Relaxed structures: BaPdP

One point defect at a time was put into BaPdP: P vacancy; Ba-on-Pd antisite; Ba vacancy. The perfect cell has 24 atoms. Its lattice was held, and the atoms relaxed.

BaPdP (P-6m2), relaxed in r2SCAN+SOC:
{"group": "P-6m2", "cell": {"a": 4.206, "c": 4.781}, "sites": [["Ba", "1e", "2/3", "1/3", 0], ["P", "1d", "1/3", "2/3", 0.5], ["Pd", "1b", 0, 0, 0.5]]}

A neutral P vacancy in BaPdP (P-6m2), 24-atom cell, relaxed in r2SCAN:
{"group": "P-6m2", "cell": {"a": 8.412, "c": 9.564}, "sites": [["Ba", "2i", "2/3", "1/3", 0.2622], ["Ba", "6n", 0.167, 0.3341, 0.2523], ["P", "1b", 0, 0, 0.5], ["P", "3j", 0.0124, 0.5062, 0], ["P", "3k", 0.0025, 0.5012, 0.5], ["Pd", "1c", "1/3", "2/3", 0], ["Pd", "1d", "1/3", "2/3", 0.5], ["Pd", "3j", 0.3766, 0.1883, 0], ["Pd", "3k", 0.3319, 0.1659, 0.5]]}

A neutral P vacancy in BaPdP (P-6m2), 24-atom cell, relaxed in PBEsol:
{"group": "P-6m2", "cell": {"a": 8.307, "c": 9.447}, "sites": [["Ba", "2i", "2/3", "1/3", 0.2597], ["Ba", "6n", 0.1668, 0.3336, 0.2517], ["P", "1b", 0, 0, 0.5], ["P", "3j", 0.0111, 0.5055, 0], ["P", "3k", 0.0019, 0.5009, 0.5], ["Pd", "1c", "1/3", "2/3", 0], ["Pd", "1d", "1/3", "2/3", 0.5], ["Pd", "3j", 0.3698, 0.1849, 0], ["Pd", "3k", 0.3325, 0.1662, 0.5]]}

A neutral P vacancy in BaPdP (P-6m2), 24-atom cell, relaxed in r2SCAN+SOC:
{"group": "P-6m2", "cell": {"a": 8.412, "c": 9.562}, "sites": [["Ba", "2i", "2/3", "1/3", 0.2623], ["Ba", "6n", 0.167, 0.334, 0.2521], ["P", "1b", 0, 0, 0.5], ["P", "3j", 0.0126, 0.5063, 0], ["P", "3k", 0.0025, 0.5013, 0.5], ["Pd", "1c", "1/3", "2/3", 0], ["Pd", "1d", "1/3", "2/3", 0.5], ["Pd", "3j", 0.3774, 0.1887, 0], ["Pd", "3k", 0.3319, 0.1659, 0.5]]}

A neutral Ba-on-Pd antisite in BaPdP (P-6m2), 24-atom cell, relaxed in r2SCAN:
{"group": "P-6m2", "cell": {"a": 8.412, "c": 9.564}, "sites": [["Ba", "1a", 0, 0, 0], ["Ba", "2h", "1/3", "2/3", 0.2671], ["Ba", "6n", 0.3485, 0.1743, 0.2665], ["P", "1e", "2/3", "1/3", 0], ["P", "1f", "2/3", "1/3", 0.5], ["P", "3j", 0.1922, 0.3845, 0], ["P", "3k", 0.1642, 0.3285, 0.5], ["Pd", "1b", 0, 0, 0.5], ["Pd", "3j", 0.5021, 0.0043, 0], ["Pd", "3k", 0.0027, 0.5013, 0.5]]}

A neutral Ba-on-Pd antisite in BaPdP (P-6m2), 24-atom cell, relaxed in PBEsol:
{"group": "P-6m2", "cell": {"a": 8.307, "c": 9.447}, "sites": [["Ba", "1a", 0, 0, 0], ["Ba", "2h", "1/3", "2/3", 0.2668], ["Ba", "6n", 0.3475, 0.1738, 0.2648], ["P", "1e", "2/3", "1/3", 0], ["P", "1f", "2/3", "1/3", 0.5], ["P", "3j", 0.1927, 0.3854, 0], ["P", "3k", 0.1643, 0.3286, 0.5], ["Pd", "1b", 0, 0, 0.5], ["Pd", "3j", 0.5031, 0.0063, 0], ["Pd", "3k", 0.0024, 0.5012, 0.5]]}

A neutral Ba-on-Pd antisite in BaPdP (P-6m2), 24-atom cell, relaxed in r2SCAN+SOC:
{"group": "P-6m2", "cell": {"a": 8.412, "c": 9.562}, "sites": [["Ba", "1a", 0, 0, 0], ["Ba", "2h", "1/3", "2/3", 0.2671], ["Ba", "6n", 0.3486, 0.1743, 0.2667], ["P", "1e", "2/3", "1/3", 0], ["P", "1f", "2/3", "1/3", 0.5], ["P", "3j", 0.1922, 0.3845, 0], ["P", "3k", 0.1642, 0.3285, 0.5], ["Pd", "1b", 0, 0, 0.5], ["Pd", "3j", 0.5021, 0.0043, 0], ["Pd", "3k", 0.0027, 0.5014, 0.5]]}

A neutral Ba vacancy in BaPdP (P-6m2), 24-atom cell, relaxed in r2SCAN:
{"group": "P-6m2", "cell": {"a": 8.412, "c": 9.564}, "sites": [["Ba", "1b", 0, 0, 0.5], ["Ba", "3j", 0.0021, 0.501, 0], ["Ba", "3k", 0.01, 0.505, 0.5], ["P", "2h", "1/3", "2/3", 0.2472], ["P", "6n", 0.3406, 0.1703, 0.2597], ["Pd", "2i", "2/3", "1/3", 0.2491], ["Pd", "6n", 0.1592, 0.3184, 0.2449]]}

A neutral Ba vacancy in BaPdP (P-6m2), 24-atom cell, relaxed in PBEsol:
{"group": "P-6m2", "cell": {"a": 8.307, "c": 9.447}, "sites": [["Ba", "1b", 0, 0, 0.5], ["Ba", "3j", 0.0014, 0.5007, 0], ["Ba", "3k", 0.0101, 0.505, 0.5], ["P", "2h", "1/3", "2/3", 0.2467], ["P", "6n", 0.3389, 0.1694, 0.2609], ["Pd", "2i", "2/3", "1/3", 0.2484], ["Pd", "6n", 0.1609, 0.3219, 0.2452]]}

A neutral Ba vacancy in BaPdP (P-6m2), 24-atom cell, relaxed in r2SCAN+SOC:
{"group": "P-6m2", "cell": {"a": 8.412, "c": 9.562}, "sites": [["Ba", "1b", 0, 0, 0.5], ["Ba", "3j", 0.0021, 0.5011, 0], ["Ba", "3k", 0.0099, 0.505, 0.5], ["P", "2h", "1/3", "2/3", 0.2472], ["P", "6n", 0.3403, 0.1701, 0.2594], ["Pd", "2i", "2/3", "1/3", 0.2492], ["Pd", "6n", 0.1594, 0.3188, 0.2451]]}
